Relaxed structures: ScGaAl2N4

Biaxial strain was applied to ScGaAl2N4 in the (100) plane. Positive strain is tensile. Indices refer to the conventional cell of the ordered crystal (Cmmm). On the tetragonal axes of the simpler crystal in which Sc and Ga aren't told apart, (100) is of the type {100}. The atoms and the rest of the lattice relaxed, so that the only stress is the imposed one.

ScGaAl2N4 (Cmmm), relaxed in mBEEF (VASP):
{"group": "Cmmm", "cell": {"a": 5.951, "b": 8.426, "c": 2.995}, "sites": [["Al", "4f", 0.25, 0.25, 0.5], ["Ga", "2a", 0, 0, 0], ["N", "4h", 0.2414, 0, 0.5], ["N", "4i", 0, 0.2442, 0], ["Sc", "2b", 0, 0.5, 0]]}

ScGaAl2N4 (Cmmm), -1% biaxial strain in the (100) plane, relaxed in r2SCAN (VASP):
{"group": "Cmmm", "cell": {"a": 5.985, "b": 8.339, "c": 2.972}, "sites": [["Al", "4f", 0.25, 0.25, 0.5], ["Ga", "2a", 0, 0, 0], ["N", "4h", 0.2419, 0, 0.5], ["N", "4i", 0, 0.2443, 0], ["Sc", "2b", 0, 0.5, 0]]}

ScGaAl2N4 (Cmmm), -1% biaxial strain in the (100) plane, relaxed in PBEsol (VASP):
{"group": "Cmmm", "cell": {"a": 5.978, "b": 8.323, "c": 2.971}, "sites": [["Al", "4f", 0.25, 0.25, 0.5], ["Ga", "2a", 0, 0, 0], ["N", "4h", 0.2429, 0, 0.5], ["N", "4i", 0, 0.2443, 0], ["Sc", "2b", 0, 0.5, 0]]}

ScGaAl2N4 (Cmmm), -1% biaxial strain in the (100) plane, relaxed in mBEEF (VASP):
{"group": "Cmmm", "cell": {"a": 5.979, "b": 8.341, "c": 2.965}, "sites": [["Al", "4f", 0.25, 0.25, 0.5], ["Ga", "2a", 0, 0, 0], ["N", "4h", 0.2416, 0, 0.5], ["N", "4i", 0, 0.2438, 0], ["Sc", "2b", 0, 0.5, 0]]}

ScGaAl2N4 (Cmmm), +1% biaxial strain in the (100) plane, relaxed in r2SCAN (VASP):
{"group": "Cmmm", "cell": {"a": 5.932, "b": 8.508, "c": 3.032}, "sites": [["Al", "4f", 0.25, 0.25, 0.5], ["Ga", "2a", 0, 0, 0], ["N", "4h", 0.2416, 0, 0.5], ["N", "4i", 0, 0.2449, 0], ["Sc", "2b", 0, 0.5, 0]]}

ScGaAl2N4 (Cmmm), +1% biaxial strain in the (100) plane, relaxed in PBEsol (VASP):
{"group": "Cmmm", "cell": {"a": 5.921, "b": 8.491, "c": 3.031}, "sites": [["Al", "4f", 0.25, 0.25, 0.5], ["Ga", "2a", 0, 0, 0], ["N", "4h", 0.2426, 0, 0.5], ["N", "4i", 0, 0.2451, 0], ["Sc", "2b", 0, 0.5, 0]]}

ScGaAl2N4 (Cmmm), +1% biaxial strain in the (100) plane, relaxed in mBEEF (VASP):
{"group": "Cmmm", "cell": {"a": 5.923, "b": 8.51, "c": 3.025}, "sites": [["Al", "4f", 0.25, 0.25, 0.5], ["Ga", "2a", 0, 0, 0], ["N", "4h", 0.2412, 0, 0.5], ["N", "4i", 0, 0.2447, 0], ["Sc", "2b", 0, 0.5, 0]]}

ScGaAl2N4 (Cmmm), +2% biaxial strain in the (100) plane, relaxed in r2SCAN (VASP):
{"group": "Cmmm", "cell": {"a": 5.909, "b": 8.592, "c": 3.062}, "sites": [["Al", "4f", 0.25, 0.25, 0.5], ["Ga", "2a", 0, 0, 0], ["N", "4h", 0.2415, 0, 0.5], ["N", "4i", 0, 0.2452, 0], ["Sc", "2b", 0, 0.5, 0]]}

ScGaAl2N4 (Cmmm), +2% biaxial strain in the (100) plane, relaxed in PBEsol (VASP):
{"group": "Cmmm", "cell": {"a": 5.897, "b": 8.575, "c": 3.061}, "sites": [["Al", "4f", 0.25, 0.25, 0.5], ["Ga", "2a", 0, 0, 0], ["N", "4h", 0.2425, 0, 0.5], ["N", "4i", 0, 0.2454, 0], ["Sc", "2b", 0, 0.5, 0]]}

ScGaAl2N4 (Cmmm), +2% biaxial strain in the (100) plane, relaxed in mBEEF (VASP):
{"group": "Cmmm", "cell": {"a": 5.899, "b": 8.594, "c": 3.055}, "sites": [["Al", "4f", 0.25, 0.25, 0.5], ["Ga", "2a", 0, 0, 0], ["N", "4h", 0.2411, 0, 0.5], ["N", "4i", 0, 0.2451, 0], ["Sc", "2b", 0, 0.5, 0]]}

ScGaAl2N4 (Cmmm), +2% biaxial strain in the (100) plane, other dimensions held, relaxed in r2SCAN (VASP):
{"group": "Cmmm", "cell": {"a": 5.957, "b": 8.592, "c": 3.062}, "sites": [["Al", "4f", 0.25, 0.25, 0.5], ["Ga", "2a", 0, 0, 0], ["N", "4h", 0.2417, 0, 0.5], ["N", "4i", 0, 0.245, 0], ["Sc", "2b", 0, 0.5, 0]]}

ScGaAl2N4 (Cmmm), +2% biaxial strain in the (100) plane, other dimensions held, relaxed in PBEsol (VASP):
{"group": "Cmmm", "cell": {"a": 5.948, "b": 8.575, "c": 3.061}, "sites": [["Al", "4f", 0.25, 0.25, 0.5], ["Ga", "2a", 0, 0, 0], ["N", "4h", 0.2427, 0, 0.5], ["N", "4i", 0, 0.2452, 0], ["Sc", "2b", 0, 0.5, 0]]}

ScGaAl2N4 (Cmmm), +2% biaxial strain in the (100) plane, other dimensions held, relaxed in mBEEF (VASP):
{"group": "Cmmm", "cell": {"a": 5.951, "b": 8.594, "c": 3.055}, "sites": [["Al", "4f", 0.25, 0.25, 0.5], ["Ga", "2a", 0, 0, 0], ["N", "4h", 0.2413, 0, 0.5], ["N", "4i", 0, 0.245, 0], ["Sc", "2b", 0, 0.5, 0]]}
